Ho6Co2In (Immm)

The starting structure is Materials Project mp-1212180.

Method
VASP relaxed the atoms and the lattice in PBE, with PBE PAW potentials (Co, In_d, Ho_3), a 520 eV cutoff, Gaussian smearing of 0.1 eV and 4×4×4 k-points along the computed cell's own vectors. The spins are collinear and spin–orbit coupling is left out, so no moment has an orbital part. An atom's moment is the part within a sphere round it, so the atoms' moments needn't add up to the cell's.

Computing times, on virtual CPUs of a shared Intel Xeon server
Method | k-points | Work | Runs | Total CPU time
PBE (VASP) | 4×4×4 | 1 cell of 18 atoms, relaxed | 6 | 8.2 h
A total includes any relaxation, mostly from another method's geometry, and further runs for band edges, spin states, other properties or references, whose cells and meshes can differ.

The 4f electrons of Ho are frozen in the core, as in Ho³⁺, so no computed moment includes theirs. By Hund's rules the free ion has 10 μB, from spin and orbit together, and a crystal's field can lower that. The PBE formation energy is against the pure elements, each relaxed by the same method, and has no fitted corrections. In a test on known compounds, such values lay typically 0.05 eV per atom from measured enthalpies, and over 0.18 in one case of ten. It doesn't show whether the crystal is stable against other compounds.

Structure
The crystal is orthorhombic, Immm (No. 71), with a = 9.368 Å, b = 9.562 Å, c = 9.948 Å. These and the sites are of the conventional cell, and the computed one has 18 atoms.

Element | Site | Position | Spin moment in PBE, without the 4f electrons of Ho (μB)
Co | 4j | 1/2, 0, 0.1120 | 0.00
Co | 4g | 0, 0.3783, 0 | 0.00
In | 2c | 0, 0, 1/2 | 0.00
In | 2a | 0, 0, 0 | 0.00
Ho | 8m | 0.3032, 0, 0.3149 | 0.00
Ho | 8n | 0.2887, 0.1874, 0 | 0.00
Ho | 8l | 0, 0.2117, 0.2308 | 0.00

Results
Net spin moment of the 18-atom cell, without the 4f electrons of Ho: PBE gives 0.00 μB
Formation energy: PBE gives −0.282 eV/atom
Volume: PBE gives 24.75 Å³ per atom

In PBE the state given has no atom with a moment of 0.1 μB or more, and no gap or one of under 0.1 eV. Its spins started with sizes of 2.5 μB on Co. The crystal was first relaxed from a start with parallel spins, and two other patterns of signs were then tried at that geometry. Both ended with much the same moments as the first. An order that wasn't tried may lie lower. The relaxation kept the symmetry of the atoms and their starting spins. Any distortions of under 0.02 Å were then averaged out.